Relaxed structures: HfWO4

In HfWO4, one O atom in 16 (site 4 of 4) was replaced by N, F or Cl. All runs used one cell of 24 atoms, in which the atoms and the lattice relaxed.

HfWO4 (Pc), relaxed in r2SCAN:
{"group": "Pc", "cell": {"a": 5.024, "b": 5.043, "c": 5.298, "beta": 102.07}, "sites": [["Hf", "2a", 0.7132, 0.3021, 0.2911], ["O", "2a", 0.0788, 0.0728, 0.3623], ["O", "2a", 0.4275, 0.4982, 0.9828], ["O", "2a", 0.557, 0.0025, 0.0127], ["O", "2a", 0.9445, 0.4256, 0.6487], ["W", "2a", 0.2791, 0.2029, 0.7024]]}

N substituting for O (site 4 of 4) in HfWO4 (Pc), 1 in 16, relaxed in r2SCAN:
24
Lattice="-4.0602 0.0153 -5.0981 5.0317 5.0597 -0.121 5.0257 -5.0532 -0.0857" pbc="T T T"
O 3.756 0.045 -5.2
O -1.294 0.055 -5.117
O 0.54 -2.106 -4.406
N 0.578 2.919 -4.39
W 2.188 -1.015 -4.176
W 2.054 3.968 -4.207
Hf 4.296 1.541 -3.771
Hf -0.774 1.522 -3.669
O 6.045 0.407 -3.443
O 1.026 0.375 -3.321
O 2.647 -2.498 -2.72
O 2.692 2.53 -2.731
O 3.289 -0.008 -2.607
O -1.758 -0.037 -2.489
O 5.077 -2.917 -1.892
O 5.119 2.167 -1.938
W 6.739 1.036 -1.69
W 1.689 1.027 -1.59
Hf 3.8 -1.503 -1.156
Hf 3.803 3.531 -1.161
O 5.558 -0.342 -0.821
O 0.508 -0.31 -0.712
O 7.173 -2.547 -0.242
O 7.22 2.532 -0.247

N substituting for O (site 4 of 4) in HfWO4 (Pc), 1 in 16, relaxed in PBE:
24
Lattice="-4.085 0.0132 -5.13 5.075 5.0915 -0.1296 5.0665 -5.0826 -0.0965" pbc="T T T"
O -1.289 0.061 -5.164
O 3.794 0.051 -5.25
O 0.555 -2.118 -4.439
N 0.589 2.942 -4.421
W 2.213 -1.023 -4.216
W 2.083 3.996 -4.243
Hf 4.335 1.555 -3.806
Hf -0.771 1.537 -3.7
O 6.095 0.401 -3.469
O 1.041 0.372 -3.345
O 2.718 2.541 -2.753
O 2.672 -2.519 -2.745
O 3.318 -0.012 -2.638
O -1.773 -0.04 -2.508
O 5.166 2.173 -1.958
O 5.126 -2.939 -1.915
W 6.8 1.045 -1.718
W 1.708 1.035 -1.61
Hf 3.832 -1.516 -1.173
Hf 3.839 3.549 -1.17
O 5.607 -0.341 -0.831
O 0.52 -0.311 -0.714
O 7.229 -2.555 -0.257
O 7.279 2.555 -0.261

F substituting for O (site 4 of 4) in HfWO4 (Pc), 1 in 16, relaxed in r2SCAN:
24
Lattice="-4.0531 -0.0149 -5.101 5.0748 4.9768 -0.1331 5.0955 -4.9994 -0.1803" pbc="T T T"
O 3.847 -0.032 -5.226
O 0.633 -2.172 -4.526
F 0.504 2.751 -4.44
W 2.221 -1.013 -4.261
W 2.462 4.169 -4.249
Hf 4.399 1.488 -3.812
Hf -0.88 1.297 -3.641
O 0.973 0.278 -3.354
O 6.121 0.299 -3.45
O 2.681 -2.51 -2.807
O 2.741 2.553 -2.847
O 3.283 -0.018 -2.701
O 3.282 -4.966 -2.441
O 5.183 -2.899 -2.054
O 5.136 2.116 -1.938
W 6.767 1.016 -1.662
W 1.71 1.007 -1.631
Hf 3.866 -1.557 -1.287
Hf 3.793 3.459 -1.19
O 5.665 -0.418 -0.934
O 0.523 -0.368 -0.701
O 7.313 -2.51 -0.339
O 7.334 2.531 -0.296
O 2.979 0.037 -0.216

F substituting for O (site 4 of 4) in HfWO4 (Pc), 1 in 16, relaxed in PBE:
24
Lattice="-4.0861 -0.023 -5.1364 5.1306 5.0134 -0.1378 5.137 -5.0214 -0.1894" pbc="T T T"
O 3.886 -0.025 -5.273
O 0.644 -2.177 -4.561
F 0.51 2.75 -4.484
W 2.244 -1.018 -4.303
W 2.507 4.206 -4.287
Hf 4.446 1.509 -3.848
Hf -0.884 1.298 -3.664
O 6.196 0.307 -3.484
O 0.986 0.268 -3.367
O 2.768 2.574 -2.876
O 2.707 -2.523 -2.83
O 3.314 -0.017 -2.734
O 3.306 -4.989 -2.459
O 5.232 -2.919 -2.068
O 5.191 2.132 -1.965
W 6.836 1.037 -1.686
W 1.729 1.016 -1.646
Hf 3.901 -1.562 -1.303
Hf 3.828 3.476 -1.203
O 5.715 -0.405 -0.945
O 0.535 -0.377 -0.699
O 7.375 -2.508 -0.347
O 7.414 2.563 -0.302
O 3.008 0.05 -0.231

Cl substituting for O (site 4 of 4) in HfWO4 (Pc), 1 in 16, relaxed in r2SCAN:
24
Lattice="-4.205 -0.0174 -5.0757 5.2303 5.2317 -0.1044 5.0938 -5.095 -0.0294" pbc="T T T"
O 3.201 -2.527 -5.149
O 3.742 0.17 -5.149
W -2.773 -0.556 -4.555
O 0.473 -2.064 -4.287
W 2.138 -0.985 -4.159
Cl 0.605 3.228 -3.981
Hf 4.402 1.654 -3.689
Hf -0.94 1.326 -3.475
O 6.274 0.703 -3.446
O 0.96 0.336 -3.257
O 3.31 4.992 -2.669
O 2.652 -2.521 -2.619
O 3.28 -0.081 -2.647
O 2.856 2.368 -2.538
O 5.209 2.24 -1.757
O 5.13 -3.066 -1.672
W 6.855 1.168 -1.624
W 1.718 0.948 -1.474
Hf 3.78 3.626 -1.202
Hf 3.917 -1.522 -1.141
O 5.787 -0.405 -0.876
O 0.169 -0.341 -0.921
O 7.556 2.813 -0.156
O 3.262 0.254 -0.148

Cl substituting for O (site 4 of 4) in HfWO4 (Pc), 1 in 16, relaxed in PBE:
24
Lattice="-4.2325 -0.0217 -5.1163 5.2728 5.2748 -0.1079 5.1267 -5.1284 -0.0335" pbc="T T T"
O 3.23 -2.534 -5.184
O 3.774 0.185 -5.203
W -2.789 -0.571 -4.593
O 0.485 -2.079 -4.327
W 2.152 -0.991 -4.201
Cl 0.627 3.242 -4.031
Hf 4.437 1.672 -3.72
O 6.321 0.705 -3.476
Hf -0.948 1.337 -3.498
O 0.967 0.336 -3.279
O 3.304 -0.087 -2.681
O 3.343 5.021 -2.701
O 2.666 -2.541 -2.632
O 2.88 2.374 -2.547
O 5.257 2.262 -1.782
O 5.175 -3.074 -1.698
W 6.909 1.183 -1.652
W 1.727 0.956 -1.494
Hf 3.813 3.655 -1.211
Hf 3.937 -1.529 -1.148
O 5.824 -0.393 -0.877
O 0.17 -0.338 -0.921
O 3.275 0.268 -0.157
O 7.614 2.842 -0.152
